Relaxed structures: WMo2Se4Te2

In a sheet of WMo2Se4Te2, one Se atom in 12 (site 2 of 4) was replaced by S, As or Bi. All runs used one cell of 27 atoms, in which the atoms and the in-plane lattice relaxed.

A sheet of WMo2Se4Te2, relaxed in r2SCAN (VASP):
27
Lattice="7.6859 6.678 0 -9.619 3.3383 0 0 0 16.5815" pbc="T T F"
Te -2.524 2.976 6.529
Te -5.826 4.07 6.514
Te 3.148 4.071 6.514
Te -3.168 6.315 6.529
Te 5.807 6.315 6.529
Te 2.504 7.409 6.514
Se 0.642 1.856 6.774
Se -0.002 5.194 6.774
Se -0.646 8.533 6.774
W -1.241 1.492 8.409
Mo -4.5 2.595 8.361
Mo -7.727 3.704 8.407
Mo 1.248 3.704 8.407
W -1.886 4.831 8.409
Mo -5.145 5.933 8.361
Mo 3.83 5.934 8.361
Mo 0.604 7.043 8.407
W -2.53 8.17 8.409
Se -2.569 2.967 9.997
Se -5.774 4.08 9.985
Se 3.201 4.081 9.985
Se -3.214 6.306 9.997
Se 5.761 6.307 9.997
Se 2.557 7.42 9.985
Se 0.646 1.856 10.063
Se 0.002 5.195 10.063
Se -0.642 8.534 10.063

A sheet of WMo2Se4Te2, relaxed in PBEsol (GPAW):
27
Lattice="7.5519 6.5644 0 -9.4523 3.2827 0 0 0 16.5815" pbc="T T F"
Te -2.486 2.925 6.518
Te -5.722 4.003 6.509
Te 3.097 4.002 6.509
Te -3.119 6.207 6.518
Te 5.7 6.207 6.518
Te 2.464 7.285 6.509
Se 0.633 1.825 6.758
Se 0 5.107 6.758
Se -0.634 8.389 6.758
W -1.226 1.466 8.409
Mo -4.42 2.552 8.363
Mo -7.59 3.642 8.404
Mo 1.229 3.642 8.404
W -1.86 4.748 8.409
Mo -5.053 5.834 8.363
Mo 3.766 5.834 8.363
Mo 0.596 6.924 8.404
W -2.493 8.03 8.409
Se -2.53 2.916 10.014
Se -5.672 4.012 9.996
Se 3.147 4.012 9.996
Se -3.164 6.199 10.014
Se 5.655 6.198 10.014
Se 2.513 7.294 9.996
Se 0.639 1.826 10.068
Se 0.005 5.108 10.068
Se -0.628 8.39 10.068

S substituting for Se (site 2 of 4) in a sheet of WMo2Se4Te2, 1 in 12, relaxed in r2SCAN (VASP):
27
Lattice="7.6603 6.6613 0 -9.589 3.3324 0 0 0 16.5815" pbc="T T F"
Te -2.499 2.964 6.519
Te 3.121 4.049 6.504
Te -5.829 4.067 6.504
Te -3.16 6.301 6.513
Te 5.801 6.311 6.519
Te 2.495 7.392 6.493
Se 0.002 5.169 6.767
Se -0.646 8.528 6.767
S 0.637 1.851 6.939
Mo -4.488 2.588 8.345
Mo 3.815 5.921 8.345
W -1.208 1.494 8.41
Mo -7.721 3.72 8.412
Mo 1.235 3.667 8.412
W -1.883 4.823 8.401
Mo -5.128 5.921 8.352
Mo 0.605 7.027 8.395
W -2.524 8.148 8.401
Se -2.563 2.961 9.989
Se -5.755 4.072 9.977
Se 3.191 4.072 9.977
Se -3.206 6.292 9.994
Se 5.741 6.291 9.989
Se 2.55 7.403 9.975
Se 0.644 1.852 10.11
Se 0.002 5.184 10.056
Se -0.641 8.514 10.056

S substituting for Se (site 2 of 4) in a sheet of WMo2Se4Te2, 1 in 12, relaxed in PBEsol (GPAW):
27
Lattice="7.5274 6.549 0 -9.4238 3.2775 0 0 0 16.5815" pbc="T T F"
Te -2.462 2.914 6.509
Te -5.724 3.999 6.499
Te 3.071 3.982 6.499
Te -3.112 6.194 6.503
Te 5.694 6.203 6.509
Te 2.455 7.269 6.49
Se 0.003 5.084 6.751
Se -0.634 8.385 6.751
S 0.628 1.82 6.922
Mo -4.407 2.546 8.348
Mo 3.752 5.821 8.348
W -1.197 1.468 8.409
Mo 1.217 3.608 8.407
Mo -7.584 3.657 8.407
W -1.857 4.74 8.402
Mo -5.039 5.823 8.355
Mo 0.596 6.91 8.392
W -2.488 8.011 8.402
Se -2.524 2.91 10.006
Se -5.654 4.004 9.988
Se 3.138 4.004 9.988
Se -3.157 6.186 10.01
Se 5.635 6.184 10.006
Se 2.507 7.279 9.985
Se 0.637 1.822 10.109
Se 0.005 5.098 10.061
Se -0.627 8.372 10.061

As substituting for Se (site 2 of 4) in a sheet of WMo2Se4Te2, 1 in 12, relaxed in r2SCAN (VASP):
27
Lattice="7.6747 6.6726 0 -9.6065 3.3375 0 0 0 16.5815" pbc="T T F"
Te -2.505 2.968 6.531
Te -5.843 4.071 6.512
Te 3.122 4.057 6.512
Te -3.165 6.311 6.525
Te 5.81 6.323 6.531
Te 2.498 7.404 6.517
As 0.649 1.856 6.711
Se 0.003 5.182 6.772
Se -0.644 8.538 6.772
W -1.209 1.497 8.412
Mo -4.498 2.598 8.361
Mo -7.732 3.713 8.417
Mo 1.235 3.686 8.417
W -1.88 4.831 8.405
Mo -5.14 5.93 8.354
Mo 3.823 5.924 8.361
Mo 0.597 7.037 8.413
W -2.524 8.163 8.405
Se -2.565 2.972 9.997
Se -5.763 4.085 9.99
Se 3.201 4.073 9.99
Se -3.213 6.302 9.997
Se 5.756 6.297 9.997
Se 2.553 7.415 9.986
Se 0.648 1.855 10.084
Se -0.005 5.193 10.073
Se -0.649 8.525 10.073

As substituting for Se (site 2 of 4) in a sheet of WMo2Se4Te2, 1 in 12, relaxed in PBEsol (GPAW):
27
Lattice="7.5407 6.5576 0 -9.4393 3.2806 0 0 0 16.5815" pbc="T T F"
Te -2.466 2.915 6.519
Te -5.739 4.002 6.507
Te 3.07 3.987 6.507
Te -3.116 6.202 6.518
Te 5.704 6.214 6.519
Te 2.458 7.277 6.511
As 0.64 1.824 6.684
Se 0.006 5.092 6.756
Se -0.631 8.394 6.756
W -1.197 1.47 8.415
Mo -4.416 2.554 8.362
Mo -7.594 3.65 8.416
Mo 1.217 3.623 8.416
W -1.852 4.744 8.406
Mo -5.052 5.828 8.359
Mo 3.76 5.823 8.362
Mo 0.589 6.917 8.408
W -2.485 8.025 8.406
Se -2.527 2.918 10.016
Se -5.662 4.013 10.002
Se 3.146 4.006 10.002
Se -3.162 6.193 10.013
Se 5.648 6.189 10.016
Se 2.51 7.287 9.995
Se 0.639 1.824 10.089
Se 0 5.105 10.078
Se -0.631 8.379 10.078

Bi substituting for Se (site 2 of 4) in a sheet of WMo2Se4Te2, 1 in 12, spin-polarized, relaxed in r2SCAN (VASP):
27
Lattice="7.678 6.6998 0 -9.6197 3.3614 0 0 0 16.5815" pbc="T T F"
Bi 0.663 1.867 6.287
Te -5.83 4.079 6.53
Te 3.138 4.098 6.53
Te -2.514 3.004 6.563
Te -3.176 6.344 6.555
Te 5.815 6.33 6.563
Te 2.503 7.44 6.55
Se -0.021 5.244 6.78
Se -0.657 8.54 6.78
W -1.203 1.507 8.442
Mo -4.5 2.614 8.39
Mo -7.756 3.682 8.414
Mo 1.202 3.75 8.414
W -1.878 4.862 8.429
Mo -5.164 5.961 8.37
Mo 3.827 5.953 8.39
Mo 0.593 7.072 8.437
W -2.523 8.203 8.429
Se 0.664 1.868 10.045
Se -2.56 2.976 10.016
Se -5.793 4.103 9.993
Se 3.18 4.089 9.993
Se -3.233 6.333 10.005
Se 5.762 6.339 10.016
Se 2.556 7.451 10.005
Se -0.009 5.226 10.096
Se -0.653 8.561 10.096

Bi substituting for Se (site 2 of 4) in a sheet of WMo2Se4Te2, 1 in 12, spin-polarized, relaxed in PBEsol (GPAW):
27
Lattice="7.5377 6.5822 0 -9.4457 3.3045 0 0 0 16.5815" pbc="T T F"
Bi 0.651 1.835 6.271
Te -2.477 2.952 6.549
Te -5.72 4.008 6.524
Te 3.084 4.029 6.524
Te -3.126 6.233 6.544
Te 5.701 6.216 6.549
Te 2.458 7.311 6.544
Se -0.018 5.151 6.763
Se -0.644 8.394 6.763
W -1.182 1.481 8.437
Mo -4.415 2.567 8.394
Mo -7.614 3.624 8.413
Mo 1.183 3.681 8.413
W -1.852 4.775 8.429
Mo -5.071 5.858 8.373
Mo 3.759 5.852 8.394
Mo 0.584 6.949 8.434
W -2.486 8.061 8.429
Se -2.516 2.92 10.03
Se -5.687 4.032 10.005
Se 3.123 4.019 10.005
Se -3.181 6.223 10.022
Se 5.653 6.231 10.03
Se 2.509 7.321 10.02
Se 0.657 1.836 10.061
Se -0.003 5.134 10.1
Se -0.636 8.416 10.1
